Crystal record: Ga6SbPTe4 (C2/m)

The starting structure is that of In3SbTe2 (Immm), with half of the Sb replaced by P and In replaced by Ga in one ordered arrangement.

VASP relaxed the cell in PBE, with PBE PAW potentials (P, Ga_d, Sb, Te), a 450 eV cutoff, Gaussian smearing of 0.1 eV. A copy was also relaxed with the machine-learned potential PET-MAD-S 1.6.

Computing times, on virtual CPUs of a shared server
Method | k-points | One run
PBE (VASP) | 9×9×3 | not given
rSCAN (GPAW) | 9×9×3 | 11 min on 8 CPUs
PET-MAD-S 1.6 | n/a | under 1 s on 1 CPU
One run is the wall time to compute the 12-atom cell from scratch, at fixed geometry with those k-points, plus any analysis of its bands, orbitals and charges, which differs between methods.

A machine-learned potential finds that this structure, once disturbed, distorts and gains at least 22 meV per atom. The density of states is a broadened average over interpolated bands, and can be 20% or more from the value at the Fermi level itself. The formation energy's elemental references include orthorhombic P.

data_Ga6SbPTe4
_symmetry_space_group_name_H-M 'C2/m'
_symmetry_Int_Tables_number 12
_cell_length_a 13.673
_cell_length_b 4.052
_cell_length_c 11.483
_cell_angle_alpha 90
_cell_angle_beta 114.49
_cell_angle_gamma 90
loop_
_atom_site_label
_atom_site_fract_x
_atom_site_fract_y
_atom_site_fract_z
P1 0 0 0.5
Ga1 0.0095 0 0.2687
Ga2 0.3669 0 0.4332
Ga3 0.6622 0 0.0855
Sb1 0 0 0
Te1 0.3295 0 0.6587
Te2 0.3294 0 0.1681

Property | Method and value
Formation energy (eV/atom) | PBE gives −0.127, PET-MAD-S 1.6 gives −0.150
Volume per atom (Å³) | PBE gives 24.12, PET-MAD-S 1.6 gives 23.33
Bulk modulus (GPa) | PET-MAD-S 1.6 gives 55
Density of states within 0.4 eV of E_F (states/eV per atom) | PBE gives 0.36

It has no band gap in PBE. Local-orbital PBE in the program CP2K has no result, as its relaxation didn't settle in 14 steps.

At 0 K, PET-MAD-S 1.6 finds no imaginary vibration in a supercell of 48 atoms.